Relaxed structures: MgTiO3

One point defect at a time was put into MgTiO3: O vacancy (next to 2 Mg and 2 Ti); Ti vacancy. The perfect cell has 30 atoms. Its lattice was held, and the atoms relaxed.

MgTiO3 (P-1), relaxed in PBEsol:
{"group": "P-1", "cell": {"a": 5.412, "b": 5.45, "c": 5.736, "alpha": 65.07, "beta": 71.01, "gamma": 72.25}, "sites": [["Mg", "2i", 0.0774, 0.4513, 0.2457], ["O", "2i", "1/6", 0.6837, 0.8717], ["O", "2i", 0.2677, 0.5418, 0.4538], ["O", "2i", 0.3448, 0.1039, 0.345], ["Ti", "2i", 0.4134, 0.7489, 0.5758]]}

A neutral O vacancy (next to 2 Mg and 2 Ti) in MgTiO3 (P-1), 30-atom cell, relaxed in PBEsol:
29
Lattice="-3.5419 1.9341 5.0698 5.6239 -3.2511 5.0564 7.0707 5.195 -0.0018" pbc="T T T"
O 2.696 1.326 1.861
Ti 4.449 2.116 2.223
O 8.612 3.731 2.256
O 5.758 3.443 2.788
Ti 2.911 -0.164 2.94
Ti 4.597 5.02 2.921
O -0.776 0.734 3.309
O 4.595 0.701 3.398
Mg 5.661 -0.914 3.804
Mg 7.332 4.303 3.813
Mg 1.828 4.31 3.871
O 2.003 0.016 4.43
O 7.42 0.04 4.379
O 3.598 5.184 4.355
O 5.512 -1.395 5.695
O 7.132 3.824 5.707
O 1.72 3.837 5.751
Mg 1.834 -0.468 6.315
Mg 7.248 -0.424 6.267
Mg 3.488 4.779 6.281
O 9.978 3.119 6.78
O 4.533 3.169 6.791
Ti 4.614 -1.134 7.185
Ti 6.241 4.084 7.2
O 3.407 0.418 7.341
O 0.54 0.179 7.824
O 5.971 0.2 7.781
Ti 4.755 1.762 7.937
O 6.438 2.681 8.366

A neutral O vacancy (next to 2 Mg and 2 Ti) in MgTiO3 (P-1), 30-atom cell, relaxed in r2SCAN:
29
Lattice="-3.5485 1.9239 5.0482 5.6158 -3.2368 5.0231 7.0999 5.2239 -0.0122" pbc="T T T"
O 2.708 1.34 1.834
Ti 4.466 2.139 2.213
O 8.635 3.763 2.231
O 5.793 3.462 2.771
Ti 2.911 -0.145 2.923
Ti 4.61 5.029 2.892
O -0.781 0.734 3.307
O 4.59 0.719 3.401
Mg 5.661 -0.892 3.775
Mg 7.357 4.335 3.784
Mg 1.833 4.33 3.853
O 7.415 0.07 4.344
O 3.604 5.196 4.322
O 1.989 0.031 4.405
O 5.516 -1.396 5.656
O 1.736 3.845 5.72
O 7.161 3.844 5.67
Mg 7.234 -0.42 6.216
Mg 3.501 4.792 6.243
Mg 1.827 -0.463 6.281
O 4.549 3.185 6.731
O 10.004 3.155 6.713
Ti 4.607 -1.131 7.142
Ti 6.26 4.11 7.156
O 3.403 0.426 7.302
O 5.98 0.225 7.723
O 0.536 0.185 7.779
Ti 4.755 1.782 7.885
O 6.437 2.71 8.334

A neutral Ti vacancy in MgTiO3 (P-1), 30-atom cell, spin-polarized, relaxed in PBEsol:
29
Lattice="-3.5419 1.9341 5.0698 5.6239 -3.2511 5.0564 7.0707 5.195 -0.0018" pbc="T T T"
O 2.722 1.216 1.702
Ti 4.584 2.23 2.289
O 8.648 3.75 2.29
O 3.095 3.348 2.459
Ti 2.906 -0.155 2.942
O 5.936 3.217 2.891
O 4.607 0.713 3.344
O -0.774 0.904 3.43
Mg 1.837 4.27 3.721
Mg 5.662 -0.914 3.807
Mg 7.202 4.395 3.848
O 7.424 0.019 4.364
O 1.969 0.118 4.408
O 3.363 5.288 4.507
O 5.521 -1.475 5.672
O 7.158 3.865 5.74
O 1.789 3.962 5.665
Mg 7.22 -0.496 6.229
Mg 1.815 -0.408 6.302
Mg 3.581 4.801 6.393
O 10.048 3.178 6.622
O 4.59 3.159 6.757
Ti 4.536 -1.194 7.15
Ti 6.268 4.089 7.236
O 3.367 0.437 7.334
O 5.934 0.231 7.687
O 0.539 0.195 7.864
Ti 4.752 1.739 7.908
O 6.434 2.681 8.39

A neutral Ti vacancy in MgTiO3 (P-1), 30-atom cell, spin-polarized, relaxed in r2SCAN:
29
Lattice="-3.5485 1.9239 5.0482 5.6158 -3.2368 5.0231 7.0999 5.2239 -0.0122" pbc="T T T"
O 2.739 1.258 1.69
Ti 4.602 2.241 2.287
O 8.666 3.793 2.254
O 3.094 3.358 2.459
O 5.952 3.254 2.849
Ti 2.906 -0.154 2.922
O 4.621 0.725 3.329
O -0.801 0.93 3.468
Mg 1.831 4.289 3.707
Mg 5.659 -0.911 3.807
Mg 7.207 4.462 3.812
O 7.415 0.057 4.339
O 1.983 0.124 4.383
O 3.481 5.349 4.413
O 1.807 3.949 5.633
O 5.516 -1.485 5.668
O 7.181 3.9 5.693
Mg 7.195 -0.469 6.192
Mg 1.815 -0.404 6.263
O 10.065 3.157 6.425
Mg 3.598 4.82 6.353
O 4.591 3.18 6.697
Ti 4.543 -1.2 7.159
Ti 6.281 4.104 7.186
O 3.352 0.416 7.325
O 5.925 0.255 7.646
O 0.53 0.188 7.833
Ti 4.729 1.757 7.862
O 6.446 2.699 8.338
